Computed properties of ZrMo3Hf2Ta2C4N4 (C2/m)

This crystal was built from TiHfCN (C2/m; itself made from TiN by substitution) by making a 2 + 2 superlattice of Hf and Ta (001) planes (on the ordered crystal's own axes), then replacing Ti by Zr, then replacing 75% of the Zr by Mo in an ordered pattern.

Structure relaxed by r2SCAN in our DFT code. Also run on that structure: the hybrid HSE06 (our DFT code). Relaxed separately: PBEsol (our DFT code).

Computing times, on virtual CPUs of a shared AMD EPYC server
Method | k-points | One run
r2SCAN (our DFT code) | 10×10×3 | 3 min on 1 CPU
r2SCAN (VASP) | 10×10×3 | not given
PBEsol (our DFT code) | 10×10×3 | 87 s on 1 CPU
HSE06 (our DFT code) | 10×10×3 | 3.3 min on 12 CPUs
One run is the wall time to compute the 16-atom cell from scratch, at fixed geometry with those k-points, plus any analysis of its bands, orbitals and charges, which differs between methods.

A machine-learned potential finds that this structure, once disturbed, distorts and gains at least 13 meV per atom. The formation energy's elemental references include diamond-cubic C. HSE06 tends to make a metal's bands too wide and its moments too large, so a GGA is often nearer to measurement. The density of states is a broadened average over interpolated bands, and can be 20% or more from the value at the Fermi level itself.

Property | Method and value
Formation energy (eV/atom) | r2SCAN gives −0.851, PBEsol gives −0.831
Volume per atom (Å³) | r2SCAN gives 11.19, PBEsol gives 10.94
Density of states within 0.4 eV of E_F (states/eV per atom) | r2SCAN gives 0.34, HSE06 gives 0.27, PBEsol gives 0.37

It has no band gap in r2SCAN. It has none in HSE06 either.

At 0 K, PBEsol finds it unstable, with imaginary vibration at the zone centre (down to 138i cm⁻¹).

data_ZrMo3Hf2Ta2C4N4
_symmetry_space_group_name_H-M 'C2/m'
_symmetry_Int_Tables_number 12
_cell_length_a 10.551
_cell_length_b 3.154
_cell_length_c 10.986
_cell_angle_alpha 90
_cell_angle_beta 101.76
_cell_angle_gamma 90
loop_
_atom_site_label
_atom_site_fract_x
_atom_site_fract_y
_atom_site_fract_z
C1 0.3806 0 0.0646
C2 0.3708 0 0.5615
N1 0.1302 0 0.6869
N2 0.1326 0 0.1854
Mo1 0 0 0
Zr1 0 0 0.5
Mo2 0.5172 0 0.246
Ta1 0.2414 0 0.3789
Hf1 0.7573 0 0.1269